Relaxed structures: Ge3SiC6

In Ge3SiC6, every Si atom was replaced by Sn or Pb. Each began in the structure of Ge3SiC6, and the atoms and the lattice relaxed within its symmetry.

Ge3SiC6 (R3m), unstable to distortion according to a learned potential, relaxed in vdW-DF2 (VASP):
{"group": "R3m", "cell": {"a": 2.962, "c": 48.208}, "sites": [["C", "3a", 0, 0, 0.2309], ["C", "3a", 0, 0, 0.4308], ["C", "3a", 0, 0, 0.4614], ["C", "3a", 0, 0, 0.575], ["C", "3a", 0, 0, 0.8071], ["C", "3a", 0, 0, 0.8382], ["Ge", "3a", 0, 0, 0.0236], ["Ge", "3a", 0, 0, 0.0777], ["Ge", "3a", 0, 0, 0.189], ["Si", "3a", 0, 0, 0.6164]]}

Ge3SnC6 (R3m), unstable to distortion according to a learned potential, relaxed in r2SCAN+rVV10 (VASP):
{"group": "R3m", "cell": {"a": 2.916, "c": 47.369}, "sites": [["C", "3a", 0, 0, 0.23], ["C", "3a", 0, 0, 0.4298], ["C", "3a", 0, 0, 0.4608], ["C", "3a", 0, 0, 0.5732], ["C", "3a", 0, 0, 0.8063], ["C", "3a", 0, 0, 0.8377], ["Ge", "3a", 0, 0, 0.0246], ["Ge", "3a", 0, 0, 0.0772], ["Ge", "3a", 0, 0, 0.1884], ["Sn", "3a", 0, 0, 0.6221]]}

Ge3SnC6 (R3m), unstable to distortion according to a learned potential, relaxed in rev-vdW-DF2 (VASP):
{"group": "R3m", "cell": {"a": 2.926, "c": 47.502}, "sites": [["C", "3a", 0, 0, 0.1624], ["C", "3a", 0, 0, 0.1937], ["C", "3a", 0, 0, 0.4267], ["C", "3a", 0, 0, 0.5391], ["C", "3a", 0, 0, 0.5701], ["C", "3a", 0, 0, 0.7697], ["Ge", "3a", 0, 0, 0.8115], ["Ge", "3a", 0, 0, 0.9231], ["Ge", "3a", 0, 0, 0.9762], ["Sn", "3a", 0, 0, 0.3775]]}

Ge3SnC6 (R3m), unstable to distortion according to a learned potential, relaxed in vdW-DF2 (VASP):
{"group": "R3m", "cell": {"a": 3.024, "c": 49.795}, "sites": [["C", "3a", 0, 0, 0.1628], ["C", "3a", 0, 0, 0.1928], ["C", "3a", 0, 0, 0.4292], ["C", "3a", 0, 0, 0.5384], ["C", "3a", 0, 0, 0.5679], ["C", "3a", 0, 0, 0.7725], ["Ge", "3a", 0, 0, 0.813], ["Ge", "3a", 0, 0, 0.9198], ["Ge", "3a", 0, 0, 0.9722], ["Sn", "3a", 0, 0, 0.3814]]}

Ge3PbC6 (R3m), relaxed in rev-vdW-DF2 (VASP):
{"group": "R3m", "cell": {"a": 2.949, "c": 48.205}, "sites": [["C", "3a", 0, 0, 0.1627], ["C", "3a", 0, 0, 0.1936], ["C", "3a", 0, 0, 0.4286], ["C", "3a", 0, 0, 0.5389], ["C", "3a", 0, 0, 0.5694], ["C", "3a", 0, 0, 0.7711], ["Ge", "3a", 0, 0, 0.8122], ["Ge", "3a", 0, 0, 0.9219], ["Ge", "3a", 0, 0, 0.9742], ["Pb", "3a", 0, 0, 0.3775]]}

Ge3PbC6 (R3m), relaxed in vdW-DF2 (VASP):
{"group": "R3m", "cell": {"a": 3.049, "c": 50.38}, "sites": [["C", "3a", 0, 0, 0.1632], ["C", "3a", 0, 0, 0.1927], ["C", "3a", 0, 0, 0.4307], ["C", "3a", 0, 0, 0.5383], ["C", "3a", 0, 0, 0.5675], ["C", "3a", 0, 0, 0.7736], ["Ge", "3a", 0, 0, 0.8136], ["Ge", "3a", 0, 0, 0.919], ["Ge", "3a", 0, 0, 0.9707], ["Pb", "3a", 0, 0, 0.3807]]}
